Relaxed structures: Hg2Zn2Se3Te

One point defect at a time was put into Hg2Zn2Se3Te: Zn vacancy (site 1 of 2); Zn vacancy (site 2 of 2). The perfect cell has 32 atoms. Its lattice was held, and the atoms relaxed.

A neutral Zn vacancy (site 1 of 2) in Hg2Zn2Se3Te (R3m), 32-atom cell, relaxed in r2SCAN:
{"group": "R3m", "cell": {"a": 8.474, "c": 42.224}, "sites": [["Hg", "3a", 0, 0, 0.5084], ["Hg", "3a", 0, 0, 0.7343], ["Hg", "9b", 0.0127, 0.5064, 0.5109], ["Hg", "9b", 0.0254, 0.5127, 0.7431], ["Se", "3a", 0, 0, 0.0465], ["Se", "3a", 0, 0, 0.3134], ["Se", "3a", 0, 0, 0.5701], ["Se", "9b", 0.001, 0.5005, 0.5721], ["Se", "9b", 0.0011, 0.5005, 0.314], ["Se", "9b", 0.0114, 0.5057, 0.0538], ["Te", "3a", 0, 0, 0.8081], ["Te", "9b", 0.0065, 0.5032, 0.8105], ["Zn", "3a", 0, 0, 0.2561], ["Zn", "9b", 0.0048, 0.5024, 0.2574], ["Zn", "9b", 0.1732, 0.3465, 0.3274]]}

A neutral Zn vacancy (site 1 of 2) in Hg2Zn2Se3Te (R3m), 32-atom cell, relaxed in PBEsol:
{"group": "R3m", "cell": {"a": 8.423, "c": 41.859}, "sites": [["Hg", "3a", 0, 0, 0.2606], ["Hg", "3a", 0, 0, 0.492], ["Hg", "9b", 0.169, 0.3381, 0.8228], ["Hg", "9b", 0.1789, 0.3577, 0.5913], ["Se", "3a", 0, 0, 0.4301], ["Se", "3a", 0, 0, 0.6858], ["Se", "3a", 0, 0, 0.9549], ["Se", "9b", 0.0025, 0.5012, 0.6857], ["Se", "9b", 0.167, 0.3339, 0.7613], ["Se", "9b", 0.1702, 0.3404, 0.2792], ["Te", "3a", 0, 0, 0.1907], ["Te", "9b", 0.1695, 0.339, 0.5236], ["Zn", "3a", 0, 0, 0.7436], ["Zn", "9b", 0.0154, 0.5077, 0.0059], ["Zn", "9b", 0.169, 0.3381, 0.0761]]}

A neutral Zn vacancy (site 2 of 2) in Hg2Zn2Se3Te (R3m), 32-atom cell, spin-polarized, relaxed in r2SCAN:
{"group": "R3m", "cell": {"a": 8.474, "c": 42.224}, "sites": [["Hg", "3a", 0, 0, 0.5109], ["Hg", "3a", 0, 0, 0.7388], ["Hg", "9b", 0.0012, 0.5006, 0.745], ["Hg", "9b", 0.0156, 0.5078, 0.5124], ["Se", "3a", 0, 0, 0.0536], ["Se", "3a", 0, 0, 0.3094], ["Se", "3a", 0, 0, 0.5719], ["Se", "9b", 0.0005, 0.5003, 0.3123], ["Se", "9b", 0.0059, 0.5029, 0.0529], ["Se", "9b", 0.1675, 0.335, 0.9054], ["Te", "3a", 0, 0, 0.8078], ["Te", "9b", 0.0044, 0.5022, 0.8115], ["Zn", "3a", 0, 0, 0.9944], ["Zn", "9b", 0.0128, 0.5064, 0.9936], ["Zn", "9b", 0.1749, 0.3497, 0.5867]]}

A neutral Zn vacancy (site 2 of 2) in Hg2Zn2Se3Te (R3m), 32-atom cell, spin-polarized, relaxed in PBEsol:
{"group": "R3m", "cell": {"a": 8.423, "c": 41.859}, "sites": [["Hg", "3a", 0, 0, 0.7593], ["Hg", "3a", 0, 0, 0.9893], ["Hg", "9b", 0.1668, 0.3336, 0.0887], ["Hg", "9b", 0.1724, 0.3448, 0.3211], ["Se", "3a", 0, 0, 0.1915], ["Se", "3a", 0, 0, 0.4463], ["Se", "3a", 0, 0, 0.928], ["Se", "9b", 0.005, 0.5025, 0.9277], ["Se", "9b", 0.167, 0.3341, 0.521], ["Se", "9b", 0.1687, 0.3374, 0.7803], ["Te", "3a", 0, 0, 0.6913], ["Te", "9b", 0.1687, 0.3373, 0.022], ["Zn", "3a", 0, 0, 0.5057], ["Zn", "9b", 0.0169, 0.5085, 0.2469], ["Zn", "9b", 0.1731, 0.3463, 0.8398]]}
